Relaxed structures from a DFT study of interstitial Fe in Ga2O3 (R-3c)

They can include metastable forms, forms that only their symmetry keeps from distorting, and reference structures, such as a clean host or a free molecule. Many lattices were held, and may come from another functional.

A supercell with the defect (1 Fe, 32 Ga and 48 O atoms, charge +2, net moment 4 μB), relaxed in r2SCAN:
81
Lattice="-4.9964 -8.6539 0 -9.9927 0 0 -4.9964 -2.8846 -8.9768" pbc="T T T"
Ga -9.995 -8.67 -8.699
Ga -12.504 -4.316 -8.699
Ga -7.479 -4.32 -8.699
Ga -14.989 -8.652 -8.496
O -9.009 -10.091 -7.855
O -9.188 -7.084 -7.938
O -11.536 -5.808 -7.938
O -14.226 -4.459 -7.854
O -9.254 -4.411 -7.936
O -6.743 -2.754 -7.853
O -13.987 -10.098 -7.819
O -16.74 -8.797 -7.817
O -11.716 -8.776 -7.835
O -14.24 -7.062 -7.817
O -6.524 -5.758 -7.836
O -11.737 -2.769 -7.836
Ga -12.499 -7.22 -7.026
Ga -7.483 -7.214 -7.026
Ga -9.996 -2.872 -7.026
Ga -4.996 -2.884 -7.047
Ga -9.993 -5.768 -6.804
Ga -17.495 -10.092 -6.429
Ga -12.49 -10.105 -6.429
Ga -14.982 -5.765 -6.429
O -10.763 -10.255 -5.613
O -15.746 -10.236 -5.606
O -13.243 -8.522 -5.606
O -8.254 -8.505 -5.601
O -15.979 -7.208 -5.605
O -10.921 -7.216 -5.618
O -13.229 -5.912 -5.602
O -8.275 -5.852 -5.619
O -10.782 -4.245 -5.62
O -5.725 -4.196 -5.612
O -13.491 -2.86 -5.611
O -8.496 -2.896 -5.6
Ga -14.989 -8.654 -4.783
Ga -9.989 -8.727 -4.803
Ga -12.555 -4.295 -4.802
Ga -7.434 -4.288 -4.802
Fe -9.993 -5.769 -4.488
Ga -12.551 -7.251 -4.175
Ga -7.43 -7.243 -4.175
Ga -4.996 -2.884 -4.193
Ga -9.996 -2.812 -4.174
O -6.495 -8.678 -3.365
O -11.49 -8.643 -3.376
O -14.26 -7.342 -3.364
O -9.203 -7.294 -3.357
O -11.711 -5.686 -3.358
O -6.756 -5.627 -3.375
O -9.065 -4.323 -3.359
O -4.007 -4.33 -3.372
O -11.732 -3.034 -3.375
O -6.742 -3.016 -3.371
O -9.223 -1.283 -3.364
O -4.24 -1.303 -3.371
Ga -5.004 -5.774 -2.548
Ga -7.495 -1.433 -2.547
Ga -2.49 -1.446 -2.547
Ga -9.993 -5.771 -2.172
Ga -9.989 -8.667 -1.951
Ga -12.502 -4.324 -1.951
Ga -7.486 -4.318 -1.951
Ga -14.989 -8.654 -1.93
O -5.746 -4.476 -1.16
O -3.245 -2.741 -1.159
O -5.998 -1.441 -1.158
O -13.242 -8.784 -1.123
O -8.248 -8.769 -1.141
O -5.759 -7.08 -1.123
O -13.461 -5.781 -1.14
O -8.269 -2.762 -1.142
O -10.977 -1.448 -1.122
O -10.732 -7.128 -1.04
O -8.45 -5.731 -1.038
O -10.797 -4.454 -1.039
Ga -4.997 -2.886 -0.481
Ga -12.507 -7.218 -0.278
Ga -7.482 -7.223 -0.278
Ga -9.99 -2.868 -0.278

A supercell with the defect (1 Fe, 64 Ga and 96 O atoms, charge +2, net moment 4 μB), relaxed in r2SCAN:
161
Lattice="9.9927 -5.7693 -4.4884 0 11.5386 -4.4884 9.9927 5.7693 4.4884" pbc="T T T"
O 8.248 5.9 -7.848
Ga 9.989 5.769 -7.034
Ga 10.001 2.886 -6.447
Ga 7.498 7.219 -6.439
Ga 12.463 7.211 -6.431
O 9.241 -1.572 -5.614
O 11.727 0.143 -5.613
O 9.004 1.448 -5.607
O 6.716 2.808 -5.613
O 11.732 2.756 -5.612
O 9.256 4.46 -5.617
O 14.227 4.454 -5.611
O 6.492 5.769 -5.61
O 11.506 5.77 -5.604
O 4.237 7.074 -5.608
O 9.23 7.078 -5.607
O 14.223 7.067 -5.64
O 6.733 8.789 -5.614
O 11.72 8.792 -5.613
O 4.005 10.085 -5.613
Ga 14.989 8.654 -4.969
Ga 10.004 -0.007 -4.782
Ga 12.487 4.324 -4.787
Ga 7.552 4.379 -4.797
Ga 4.996 8.668 -4.782
Ga 9.983 8.657 -4.787
Fe 4.996 2.885 -4.488
Ga 9.988 -2.882 -4.19
Ga 7.568 1.418 -4.18
Ga 12.488 1.452 -4.191
Ga 14.99 5.747 -4.213
Ga 4.98 5.845 -4.18
Ga 10.005 5.776 -4.195
Ga 2.491 10.089 -4.191
Ga 7.495 10.092 -4.19
Ga 12.471 10.107 -4.212
Ga 17.506 10.108 -4.212
O 10.971 -4.325 -3.367
O 8.253 -3.014 -3.365
O 5.756 -1.305 -3.37
O 10.75 -1.31 -3.373
O 8.49 -0.017 -3.361
O 13.474 0.015 -3.364
O 10.745 1.314 -3.37
O 5.79 1.357 -3.364
O 8.242 3.031 -3.367
O 13.25 3.021 -3.371
O 5.923 4.336 -3.364
O 10.978 4.333 -3.364
O 15.974 4.33 -3.36
O 3.247 5.623 -3.367
O 8.245 5.637 -3.37
O 13.259 5.651 -3.359
O 10.737 7.343 -3.364
O 15.794 7.334 -3.44
O 5.763 7.362 -3.361
O 3.482 8.648 -3.37
O 13.444 8.617 -3.44
O 8.476 8.654 -3.365
O 18.455 8.657 -3.359
O 0.751 9.964 -3.371
O 5.752 9.965 -3.373
O 10.752 9.963 -3.36
O 15.73 10.011 -3.44
O 3.243 11.662 -3.364
O 8.253 11.664 -3.367
O 13.253 11.654 -3.359
O 13.232 -3.015 -3.337
O 5.988 12.966 -3.337
Ga 12.457 7.199 -2.552
Ga 17.515 7.188 -2.551
Ga 14.995 11.575 -2.551
Ga 7.5 -1.449 -2.53
Ga 12.476 -1.419 -2.547
Ga 10.001 2.885 -2.538
Ga 14.99 2.888 -2.546
Ga 2.494 7.219 -2.538
Ga 7.498 7.22 -2.53
Ga 4.983 11.514 -2.547
Ga 9.994 11.536 -2.546
Ga 14.989 8.654 -2.314
Ga 4.996 2.885 -2.174
Ga 12.487 4.319 -1.959
Ga 17.491 4.32 -1.95
Ga 9.984 8.654 -1.951
Ga 12.485 12.988 -1.959
Ga 4.99 -0.036 -1.937
Ga 9.991 0.003 -1.943
Ga 15.002 0.025 -1.942
Ga 7.529 4.34 -1.937
Ga 2.47 4.351 -1.938
Ga 4.995 8.651 -1.943
Ga 7.509 12.957 -1.942
O 13.997 -1.428 -1.152
O 6.754 14.554 -1.152
O 9.005 -1.438 -1.118
O 6.732 -0.115 -1.13
O 11.732 -0.125 -1.122
O 16.743 -0.123 -1.125
O 9.233 1.576 -1.129
O 14.233 1.574 -1.116
O 1.53 2.881 -1.13
O 11.509 2.885 -1.124
O 16.503 2.891 -1.118
O 9.248 4.196 -1.125
O 14.222 4.177 -1.128
O 6.726 5.888 -1.13
O 11.74 5.902 -1.119
O 16.738 5.916 -1.122
O 4.011 7.208 -1.129
O 9.007 7.206 -1.125
O 14.062 7.203 -1.124
O 6.735 8.517 -1.118
O 11.743 8.508 -1.122
O 9.24 10.225 -1.118
O 14.195 10.182 -1.125
O 6.511 11.523 -1.125
O 11.495 11.556 -1.128
O 9.235 12.849 -1.115
O 11.732 14.552 -1.124
O 9.014 15.864 -1.122
O 4.255 1.528 -1.049
O 6.542 2.922 -1.049
O 4.191 4.205 -1.049
Ga 2.479 1.431 -0.277
Ga 7.514 1.432 -0.276
Ga 12.49 1.447 -0.299
Ga 17.494 1.449 -0.298
Ga 15.005 5.694 -0.309
Ga 4.995 5.791 -0.276
Ga 9.98 5.763 -0.294
Ga 7.497 10.087 -0.298
Ga 12.417 10.121 -0.309
Ga 9.997 14.421 -0.299
Ga 10.002 2.882 0.298
Ga 14.989 2.871 0.293
Ga 7.498 7.214 0.298
Ga 12.433 7.16 0.308
Ga 9.98 11.546 0.293
Ga 4.996 2.885 0.48
O 10.98 1.438 1.118
O 15.98 1.454 1.124
O 8.265 2.747 1.125
O 13.252 2.75 1.125
O 10.755 4.461 1.118
O 8.48 5.769 1.115
O 13.493 5.77 1.121
O 5.758 7.085 1.122
O 10.729 7.079 1.127
O 13.269 8.731 1.124
O 8.253 8.783 1.123
O 10.981 10.091 1.119
O 8.258 11.396 1.125
O 10.744 13.111 1.125
O 5.762 4.472 1.151
Ga 7.522 4.328 1.942
Ga 12.487 4.32 1.95
Ga 9.984 8.653 1.958
Ga 9.996 5.77 2.546
O 11.737 5.639 3.359
O 9.241 7.344 3.37

A supercell with the defect (1 Fe, 32 Ga and 48 O atoms, charge +2, net moment 4 μB), relaxed in HSE06:
81
Lattice="-4.9859 -8.6358 0 -9.9717 0 0 -4.9859 -2.8786 -8.9693" pbc="T T T"
Ga -9.976 -8.653 -8.689
Ga -12.478 -4.305 -8.689
Ga -7.462 -4.312 -8.689
Ga -14.958 -8.634 -8.471
O -9.169 -7.071 -7.936
O -11.515 -5.795 -7.936
O -9.233 -4.399 -7.934
O -13.962 -10.077 -7.807
O -8.992 -10.069 -7.848
O -16.704 -8.775 -7.806
O -11.691 -8.756 -7.83
O -14.207 -7.05 -7.806
O -6.512 -5.746 -7.831
O -14.195 -4.447 -7.848
O -11.712 -2.764 -7.83
O -6.729 -2.75 -7.847
Ga -12.47 -7.205 -7.022
Ga -7.469 -7.195 -7.022
Ga -9.978 -2.868 -7.022
Ga -4.986 -2.878 -7.047
Ga -9.972 -5.755 -6.816
Ga -17.458 -10.069 -6.418
Ga -12.466 -10.084 -6.418
Ga -14.95 -5.754 -6.418
O -15.714 -10.213 -5.599
O -10.742 -10.231 -5.61
O -13.216 -8.505 -5.599
O -8.239 -8.487 -5.593
O -15.945 -7.193 -5.598
O -10.891 -7.197 -5.625
O -13.201 -5.897 -5.593
O -8.264 -5.835 -5.626
O -10.761 -4.244 -5.627
O -5.714 -4.19 -5.61
O -13.46 -2.854 -5.609
O -8.477 -2.891 -5.592
Ga -9.972 -8.707 -4.807
Ga -14.958 -8.636 -4.782
Ga -12.527 -4.284 -4.806
Ga -7.418 -4.282 -4.806
Fe -9.972 -5.757 -4.485
Ga -12.526 -7.232 -4.164
Ga -7.417 -7.23 -4.164
Ga -4.986 -2.878 -4.188
Ga -9.972 -2.807 -4.163
O -6.484 -8.66 -3.361
O -11.468 -8.623 -3.378
O -14.23 -7.324 -3.361
O -6.743 -5.617 -3.377
O -4 -4.321 -3.372
O -11.705 -3.027 -3.377
O -6.728 -3.009 -3.372
O -9.202 -1.283 -3.36
O -4.231 -1.3 -3.371
O -9.183 -7.27 -3.343
O -11.68 -5.679 -3.344
O -9.053 -4.317 -3.345
Ga -4.995 -5.76 -2.552
Ga -7.478 -1.43 -2.552
Ga -2.486 -1.444 -2.552
Ga -9.972 -5.759 -2.155
Ga -14.958 -8.636 -1.923
Ga -9.967 -8.646 -1.948
Ga -12.475 -4.319 -1.948
Ga -7.475 -4.309 -1.949
O -5.737 -4.464 -1.164
O -3.24 -2.739 -1.164
O -5.982 -1.437 -1.163
O -13.216 -8.764 -1.123
O -8.232 -8.75 -1.14
O -5.749 -7.066 -1.122
O -13.432 -5.768 -1.139
O -8.253 -2.758 -1.14
O -10.952 -1.445 -1.122
O -10.711 -7.115 -1.036
O -8.43 -5.719 -1.034
O -10.776 -4.443 -1.034
Ga -4.987 -2.88 -0.5
Ga -12.482 -7.202 -0.281
Ga -7.466 -7.209 -0.281
Ga -9.968 -2.861 -0.281

A supercell with the defect (1 Fe, 32 Ga and 48 O atoms, charge +2, net moment 4 μB), relaxed in PBEsol:
81
Lattice="-5.0039 -8.667 0 -10.0078 0 0 -5.0039 -2.889 -8.9679" pbc="T T T"
Ga -10.012 -8.683 -8.682
Ga -12.522 -4.321 -8.682
Ga -7.489 -4.327 -8.682
Ga -15.012 -8.665 -8.474
O -9.202 -7.093 -7.932
O -11.553 -5.818 -7.933
O -9.269 -4.416 -7.93
O -14.006 -10.112 -7.814
O -9.02 -10.106 -7.849
O -16.767 -8.813 -7.812
O -11.735 -8.789 -7.826
O -14.263 -7.07 -7.811
O -6.533 -5.767 -7.828
O -14.249 -4.467 -7.847
O -11.755 -2.771 -7.826
O -6.755 -2.755 -7.847
Ga -12.521 -7.23 -7.026
Ga -7.495 -7.227 -7.026
Ga -10.009 -2.873 -7.026
Ga -5.004 -2.889 -7.05
Ga -10.008 -5.775 -6.801
Ga -17.522 -10.11 -6.414
Ga -12.507 -10.119 -6.414
Ga -15.007 -5.772 -6.414
O -15.768 -10.252 -5.602
O -10.775 -10.271 -5.609
O -13.264 -8.534 -5.601
O -8.264 -8.518 -5.599
O -16.004 -7.22 -5.6
O -10.942 -7.226 -5.605
O -13.25 -5.923 -5.599
O -8.285 -5.865 -5.607
O -10.797 -4.248 -5.608
O -5.735 -4.2 -5.608
O -13.513 -2.867 -5.606
O -8.51 -2.897 -5.597
Ga -15.012 -8.667 -4.786
Ga -10.001 -8.738 -4.806
Ga -12.575 -4.306 -4.805
Ga -7.45 -4.292 -4.805
Fe -10.008 -5.778 -4.485
Ga -12.567 -7.264 -4.164
Ga -7.441 -7.25 -4.164
Ga -5.004 -2.888 -4.183
Ga -10.015 -2.818 -4.163
O -11.506 -8.659 -3.371
O -6.503 -8.689 -3.362
O -14.281 -7.356 -3.361
O -9.219 -7.308 -3.361
O -11.731 -5.69 -3.362
O -6.766 -5.632 -3.369
O -9.075 -4.33 -3.364
O -4.012 -4.336 -3.369
O -11.752 -3.038 -3.37
O -6.753 -3.022 -3.367
O -9.241 -1.284 -3.36
O -4.248 -1.303 -3.367
Ga -5.009 -5.784 -2.555
Ga -7.509 -1.437 -2.554
Ga -2.495 -1.445 -2.554
Ga -10.008 -5.78 -2.168
Ga -15.012 -8.667 -1.919
Ga -10.007 -8.682 -1.942
Ga -12.522 -4.328 -1.943
Ga -7.495 -4.326 -1.943
O -5.753 -4.486 -1.157
O -3.25 -2.743 -1.157
O -6.011 -1.444 -1.155
O -13.261 -8.8 -1.122
O -8.261 -8.784 -1.142
O -5.767 -7.089 -1.122
O -13.483 -5.788 -1.141
O -8.282 -2.767 -1.143
O -10.996 -1.449 -1.12
O -10.747 -7.14 -1.039
O -8.463 -5.738 -1.036
O -10.814 -4.463 -1.037
Ga -5.005 -2.891 -0.495
Ga -12.527 -7.228 -0.287
Ga -7.494 -7.235 -0.287
Ga -10.004 -2.872 -0.287
